Crystal record: Pb2MgSnS4 (Pmm2)

Pb2MgSnS4 was built from Pb2CdSnS4 (Pmm2; itself made from PbS by substitution) by replacing Cd by Mg.

VASP relaxed the cell in r2SCAN, with PBE PAW potentials (Mg, S, Sn_d, Pb_d), a 450 eV cutoff, Gaussian smearing of 0.1 eV. A copy was also relaxed with PBEsol (VASP) and the machine-learned potential SevenNet-0.

Computing times, on virtual CPUs of a shared Intel Xeon server
Method | k-points | One run
r2SCAN (VASP) | 9×6×4 | 5.4 min on 2 CPUs
PBEsol (VASP) | 9×6×4 | 3 min on 1 CPU
HSE06 (VASP) | 8×6×4 | 13 min on 16 CPUs
SevenNet-0 | n/a | under 1 s on 1 CPU
One run is the wall time to compute the 8-atom cell from scratch, at fixed geometry with those k-points, plus any analysis of its bands, orbitals and charges, which differs between methods. HSE06 (VASP) takes its exact exchange from every second k-point along each axis.

The formation energy's elemental references include the S8 molecule. Optical values are for the mean permittivity over polarisations, from direct transitions, broadened by 0.1 eV or more, and lack excitons, local fields and phonons. They have a k-mesh of their own (14×10×6), which can leave them a few per cent off. In tests on known crystals, the index and extinction at 193 nm were typically 0.1 off, and at times 0.6.

The crystal is orthorhombic (Pmm2). Its primitive cell in POSCAR format:
Pb2MgSnS4
1.0
4.0061 0 0
0 5.8145 0
0 0 8.2391
S Mg Sn Pb
4 1 1 2
Direct
0.5 0 0.3831
0 0.5 0.163
0.5 0 0.8693
0 0.5 0.5959
0.5 0.5 0.3748
0 0 0.6139
0 0 0.1289
0.5 0.5 0.8711

Mg has 6 S at 2.66 to 2.91 Å; Sn has 6 S at 2.76 to 2.91 Å; Pb has 6 S at 2.90 to 3.13 Å.

At 0 K, SevenNet-0 finds it unstable, with imaginary vibration at the zone centre (down to 92i cm⁻¹).

Property | Method and value
Formation energy (eV/atom) | r2SCAN gives −0.792, PBEsol gives −0.707, SevenNet-0 gives −0.682
Volume per atom (Å³) | r2SCAN gives 23.99, PBEsol gives 23.27, SevenNet-0 gives 24.42
Reflectance at 589 nm (%) | r2SCAN gives 40.3, PBEsol gives 46.0
Refractive index at 589 nm | r2SCAN gives 4.09, PBEsol gives 4.46
Extinction coefficient at 193 nm | r2SCAN gives 1.66, PBEsol gives 1.86

It has no band gap in r2SCAN. It has none in HSE06 either.